Relaxed structures: NiAgIn4

One point defect at a time was put into NiAgIn4: Ag vacancy; Ni-on-Ag antisite; In vacancy. The perfect cell has 24 atoms. Its lattice was held, and the atoms relaxed.

NiAgIn4 (P4/mmm), relaxed in r2SCAN+rVV10:
{"group": "P4/mmm", "cell": {"a": 4.422, "c": 6.513}, "sites": [["Ag", "1d", 0.5, 0.5, 0.5], ["In", "4i", 0, 0.5, 0.2299], ["Ni", "1a", 0, 0, 0]]}

A neutral Ag vacancy in NiAgIn4 (P4/mmm), 24-atom cell, relaxed in r2SCAN:
{"group": "I4/mmm", "cell": {"a": 8.884, "c": 13.12}, "sites": [["Ag", "2a", 0, 0, 0], ["Ag", "4c", 0, 0.5, 0], ["In", "16n", 0, 0.2418, 0.371], ["In", "16n", 0, 0.2515, 0.1374], ["Ni", "8f", 0.25, 0.25, 0.25]]}

A neutral Ag vacancy in NiAgIn4 (P4/mmm), 24-atom cell, relaxed in PBEsol:
{"group": "I4/mmm", "cell": {"a": 8.83, "c": 13.017}, "sites": [["Ag", "2a", 0, 0, 0], ["Ag", "4c", 0, 0.5, 0], ["In", "16n", 0, 0.2414, 0.3715], ["In", "16n", 0, 0.2516, 0.137], ["Ni", "8f", 0.25, 0.25, 0.25]]}

A neutral Ag vacancy in NiAgIn4 (P4/mmm), 24-atom cell, relaxed in r2SCAN+rVV10:
{"group": "I4/mmm", "cell": {"a": 8.844, "c": 13.025}, "sites": [["Ag", "2a", 0, 0, 0], ["Ag", "4c", 0, 0.5, 0], ["In", "16n", 0, 0.2413, 0.3716], ["In", "16n", 0, 0.2516, 0.1373], ["Ni", "8f", 0.25, 0.25, 0.25]]}

A neutral Ni-on-Ag antisite in NiAgIn4 (P4/mmm), 24-atom cell, relaxed in r2SCAN:
{"group": "I4/mmm", "cell": {"a": 8.884, "c": 13.12}, "sites": [["Ag", "2a", 0, 0, 0], ["Ag", "4c", 0, 0.5, 0], ["In", "16n", 0, 0.2401, 0.373], ["In", "16n", 0, 0.2523, 0.1389], ["Ni", "2b", 0, 0, 0.5], ["Ni", "8f", 0.25, 0.25, 0.25]]}

A neutral Ni-on-Ag antisite in NiAgIn4 (P4/mmm), 24-atom cell, relaxed in PBEsol:
{"group": "I4/mmm", "cell": {"a": 8.83, "c": 13.017}, "sites": [["Ag", "2a", 0, 0, 0], ["Ag", "4c", 0, 0.5, 0], ["In", "16n", 0, 0.2404, 0.3729], ["In", "16n", 0, 0.2523, 0.1381], ["Ni", "2b", 0, 0, 0.5], ["Ni", "8f", 0.25, 0.25, 0.25]]}

A neutral Ni-on-Ag antisite in NiAgIn4 (P4/mmm), 24-atom cell, relaxed in r2SCAN+rVV10:
{"group": "I4/mmm", "cell": {"a": 8.844, "c": 13.025}, "sites": [["Ag", "2a", 0, 0, 0], ["Ag", "4c", 0, 0.5, 0], ["In", "16n", 0, 0.2402, 0.3729], ["In", "16n", 0, 0.2522, 0.1384], ["Ni", "2b", 0, 0, 0.5], ["Ni", "8f", 0.25, 0.25, 0.25]]}

A neutral In vacancy in NiAgIn4 (P4/mmm), 24-atom cell, relaxed in r2SCAN:
23
Lattice="0 8.8845 0 -8.8845 0 0 4.4422 4.4422 6.5601" pbc="T T T"
In -4.442 2.221 1.491
In -6.707 4.429 1.478
In -2.177 4.429 1.478
In -4.442 6.663 1.491
In -6.707 8.898 1.478
In -2.177 8.898 1.478
In 0 6.663 1.573
Ag -2.14 2.221 3.204
Ag 2.14 2.221 3.204
Ag -6.578 6.663 3.319
Ag -2.307 6.663 3.319
In -4.442 11.106 4.927
In -2.204 4.425 5.02
In 2.204 4.425 5.02
In 0 6.663 5.024
In -2.204 8.902 5.02
In 2.204 8.902 5.02
In 0 11.106 5.073
In -4.442 6.663 5.628
Ni 0 4.452 6.549
Ni 0 8.875 6.549
Ni -4.442 9.052 6.498
Ni -4.442 13.159 6.498

A neutral In vacancy in NiAgIn4 (P4/mmm), 24-atom cell, relaxed in PBEsol:
23
Lattice="0 8.83 0 -8.83 0 0 4.415 4.415 6.5087" pbc="T T T"
Ni -4.415 0.011 0.001
Ni -4.415 4.404 0.001
In -4.415 2.207 1.501
In -6.677 4.395 1.473
In -2.153 4.395 1.473
In -4.415 6.622 1.496
In -6.677 8.85 1.473
In -2.153 8.85 1.473
In 0 6.622 1.563
Ag -2.114 2.207 3.182
Ag 2.114 2.207 3.182
Ag -6.541 6.622 3.294
Ag -2.289 6.622 3.294
In -4.415 11.037 4.872
In -2.188 4.395 4.977
In 2.188 4.395 4.977
In 0 6.622 4.99
In -2.188 8.85 4.977
In 2.188 8.85 4.977
In 0 11.037 5.036
In -4.415 6.622 5.522
Ni -4.415 8.995 6.441
Ni -4.415 13.08 6.441

A neutral In vacancy in NiAgIn4 (P4/mmm), 24-atom cell, relaxed in r2SCAN+rVV10:
23
Lattice="0 8.8442 0 -8.8442 0 0 4.4221 4.4221 6.5126" pbc="T T T"
In -4.422 2.211 1.493
In -6.68 4.41 1.471
In -2.164 4.41 1.471
In -4.422 6.633 1.489
In -6.68 8.856 1.471
In -2.164 8.856 1.471
In 0 6.633 1.568
Ag -2.11 2.211 3.173
Ag 2.11 2.211 3.173
Ag -6.544 6.633 3.301
Ag -2.3 6.633 3.301
In -4.422 11.055 4.874
In -2.193 4.401 4.98
In 2.193 4.401 4.98
In 0 6.633 4.989
In -2.193 8.865 4.98
In 2.193 8.865 4.98
In 0 11.055 5.038
In -4.422 6.633 5.565
Ni -4.422 9.012 6.449
Ni -4.422 13.098 6.449
Ni 0 4.432 6.508
Ni 0 8.834 6.508
